Relaxed structures: Hf2CN

In Hf2CN, every N atom was replaced by B or O. Each began in the structure of Hf2CN, and the atoms and the lattice relaxed within its symmetry.

Hf2CN (P4/nmm), relaxed in LDA (VASP):
{"group": "P4/nmm", "origin": 2, "cell": {"a": 3.195, "c": 9.071}, "sites": [["C", "2c", 0.25, 0.25, 0.3715], ["Hf", "2c", 0.25, 0.25, 0.129], ["Hf", "2c", 0.25, 0.25, 0.6232], ["N", "2c", 0.25, 0.25, 0.8791]]}

Hf2CN (P4/nmm), relaxed in GAM (VASP):
{"group": "P4/nmm", "origin": 2, "cell": {"a": 3.232, "c": 9.24}, "sites": [["C", "2c", 0.25, 0.25, 0.371], ["Hf", "2c", 0.25, 0.25, 0.1341], ["Hf", "2c", 0.25, 0.25, 0.6201], ["N", "2c", 0.25, 0.25, 0.8811]]}

Hf2CN (P4/nmm), relaxed in LAK (VASP):
{"group": "P4/nmm", "origin": 2, "cell": {"a": 3.252, "c": 9.249}, "sites": [["C", "2c", 0.25, 0.25, 0.3707], ["Hf", "2c", 0.25, 0.25, 0.1318], ["Hf", "2c", 0.25, 0.25, 0.6212], ["N", "2c", 0.25, 0.25, 0.8807]]}

Hf2CN (P4/nmm), relaxed in HSE06 (our DFT code):
{"group": "P4/nmm", "origin": 2, "cell": {"a": 3.237, "c": 9.191}, "sites": [["C", "2c", 0.25, 0.25, 0.3708], ["Hf", "2c", 0.25, 0.25, 0.1301], ["Hf", "2c", 0.25, 0.25, 0.6221], ["N", "2c", 0.25, 0.25, 0.8799]]}

Hf2CB (P4/nmm), relaxed in r2SCAN (our DFT code):
{"group": "P4/nmm", "origin": 2, "cell": {"a": 3.348, "c": 9.421}, "sites": [["B", "2c", 0.25, 0.25, 0.874], ["C", "2c", 0.25, 0.25, 0.3783], ["Hf", "2c", 0.25, 0.25, 0.1334], ["Hf", "2c", 0.25, 0.25, 0.6186]]}

Hf2CB (P4/nmm), relaxed in PBEsol (our DFT code):
{"group": "P4/nmm", "origin": 2, "cell": {"a": 3.322, "c": 9.354}, "sites": [["B", "2c", 0.25, 0.25, 0.8747], ["C", "2c", 0.25, 0.25, 0.3777], ["Hf", "2c", 0.25, 0.25, 0.1334], ["Hf", "2c", 0.25, 0.25, 0.6187]]}

Hf2CB (P4/nmm), relaxed in LDA (VASP):
{"group": "P4/nmm", "origin": 2, "cell": {"a": 3.301, "c": 9.301}, "sites": [["B", "2c", 0.25, 0.25, 0.8748], ["C", "2c", 0.25, 0.25, 0.3776], ["Hf", "2c", 0.25, 0.25, 0.1335], ["Hf", "2c", 0.25, 0.25, 0.6186]]}

Hf2CB (P4/nmm), relaxed in GAM (VASP):
{"group": "P4/nmm", "origin": 2, "cell": {"a": 3.319, "c": 9.328}, "sites": [["B", "2c", 0.25, 0.25, 0.8762], ["C", "2c", 0.25, 0.25, 0.3781], ["Hf", "2c", 0.25, 0.25, 0.1321], ["Hf", "2c", 0.25, 0.25, 0.6207]]}

Hf2CB (P4/nmm), relaxed in LAK (VASP):
{"group": "P4/nmm", "origin": 2, "cell": {"a": 3.369, "c": 9.475}, "sites": [["B", "2c", 0.25, 0.25, 0.8736], ["C", "2c", 0.25, 0.25, 0.3787], ["Hf", "2c", 0.25, 0.25, 0.1335], ["Hf", "2c", 0.25, 0.25, 0.6184]]}

Hf2CB (P4/nmm), relaxed in HSE06 (our DFT code):
{"group": "P4/nmm", "origin": 2, "cell": {"a": 3.352, "c": 9.416}, "sites": [["B", "2c", 0.25, 0.25, 0.8741], ["C", "2c", 0.25, 0.25, 0.378], ["Hf", "2c", 0.25, 0.25, 0.1343], ["Hf", "2c", 0.25, 0.25, 0.618]]}

Hf2CO (P4/nmm), unstable to distortion according to a learned potential, relaxed in PBEsol (our DFT code):
{"group": "P4/nmm", "origin": 2, "cell": {"a": 3.226, "c": 9.153}, "sites": [["C", "2c", 0.25, 0.25, 0.3694], ["Hf", "2c", 0.25, 0.25, 0.1302], ["Hf", "2c", 0.25, 0.25, 0.6187], ["O", "2c", 0.25, 0.25, 0.8689]]}

Hf2CO (P4/nmm), unstable to distortion according to a learned potential, relaxed in LDA (VASP):
{"group": "P4/nmm", "origin": 2, "cell": {"a": 3.194, "c": 9.069}, "sites": [["C", "2c", 0.25, 0.25, 0.3693], ["Hf", "2c", 0.25, 0.25, 0.1292], ["Hf", "2c", 0.25, 0.25, 0.6196], ["O", "2c", 0.25, 0.25, 0.8691]]}

Hf2CO (P4/nmm), unstable to distortion according to a learned potential, relaxed in GAM (VASP):
{"group": "P4/nmm", "origin": 2, "cell": {"a": 3.25, "c": 9.285}, "sites": [["C", "2c", 0.25, 0.25, 0.3653], ["Hf", "2c", 0.25, 0.25, 0.1322], ["Hf", "2c", 0.25, 0.25, 0.6145], ["O", "2c", 0.25, 0.25, 0.862]]}

Hf2CO (P4/nmm), unstable to distortion according to a learned potential, relaxed in LAK (VASP) (doubtful: it relaxed to a cell whose proportions differ from the given one's by over 8%):
{"group": "P4/nmm", "origin": 2, "cell": {"a": 3.201, "c": 10.115}, "sites": [["C", "2c", 0.25, 0.25, 0.3776], ["Hf", "2c", 0.25, 0.25, 0.1217], ["Hf", "2c", 0.25, 0.25, 0.6157], ["O", "2c", 0.25, 0.25, 0.8237]]}

Hf2CO (P4/nmm), unstable to distortion according to a learned potential, relaxed in HSE06 (our DFT code):
{"group": "P4/nmm", "origin": 2, "cell": {"a": 3.231, "c": 9.243}, "sites": [["C", "2c", 0.25, 0.25, 0.3675], ["Hf", "2c", 0.25, 0.25, 0.1278], ["Hf", "2c", 0.25, 0.25, 0.6179], ["O", "2c", 0.25, 0.25, 0.8659]]}

Hf2CO (P4/nmm), held on the lattice of Hf2CN, relaxed in r2SCAN (our DFT code):
{"group": "P4/nmm", "origin": 2, "cell": {"a": 3.238, "c": 9.203}, "sites": [["C", "2c", 0.25, 0.25, 0.3672], ["Hf", "2c", 0.25, 0.25, 0.1275], ["Hf", "2c", 0.25, 0.25, 0.6179], ["O", "2c", 0.25, 0.25, 0.8648]]}

Hf2CO (P4/nmm), held on the lattice of Hf2CN, relaxed in PBEsol (our DFT code):
{"group": "P4/nmm", "origin": 2, "cell": {"a": 3.219, "c": 9.142}, "sites": [["C", "2c", 0.25, 0.25, 0.3694], ["Hf", "2c", 0.25, 0.25, 0.1301], ["Hf", "2c", 0.25, 0.25, 0.6187], ["O", "2c", 0.25, 0.25, 0.8689]]}

Hf2CO (P4/nmm), held on the lattice of Hf2CN, relaxed in LDA (VASP):
{"group": "P4/nmm", "origin": 2, "cell": {"a": 3.195, "c": 9.07}, "sites": [["C", "2c", 0.25, 0.25, 0.3693], ["Hf", "2c", 0.25, 0.25, 0.1293], ["Hf", "2c", 0.25, 0.25, 0.6195], ["O", "2c", 0.25, 0.25, 0.869]]}

Hf2CO (P4/nmm), held on the lattice of Hf2CN, relaxed in GAM (VASP):
{"group": "P4/nmm", "origin": 2, "cell": {"a": 3.232, "c": 9.241}, "sites": [["C", "2c", 0.25, 0.25, 0.3652], ["Hf", "2c", 0.25, 0.25, 0.131], ["Hf", "2c", 0.25, 0.25, 0.6147], ["O", "2c", 0.25, 0.25, 0.8624]]}

Hf2CO (P4/nmm), held on the lattice of Hf2CN, relaxed in LAK (VASP):
{"group": "P4/nmm", "origin": 2, "cell": {"a": 3.252, "c": 9.25}, "sites": [["C", "2c", 0.25, 0.25, 0.3659], ["Hf", "2c", 0.25, 0.25, 0.1245], ["Hf", "2c", 0.25, 0.25, 0.6174], ["O", "2c", 0.25, 0.25, 0.8594]]}

Hf2CO (P4/nmm), held on the lattice of Hf2CN, relaxed in HSE06 (our DFT code):
{"group": "P4/nmm", "origin": 2, "cell": {"a": 3.237, "c": 9.191}, "sites": [["C", "2c", 0.25, 0.25, 0.3677], ["Hf", "2c", 0.25, 0.25, 0.1279], ["Hf", "2c", 0.25, 0.25, 0.6181], ["O", "2c", 0.25, 0.25, 0.8669]]}
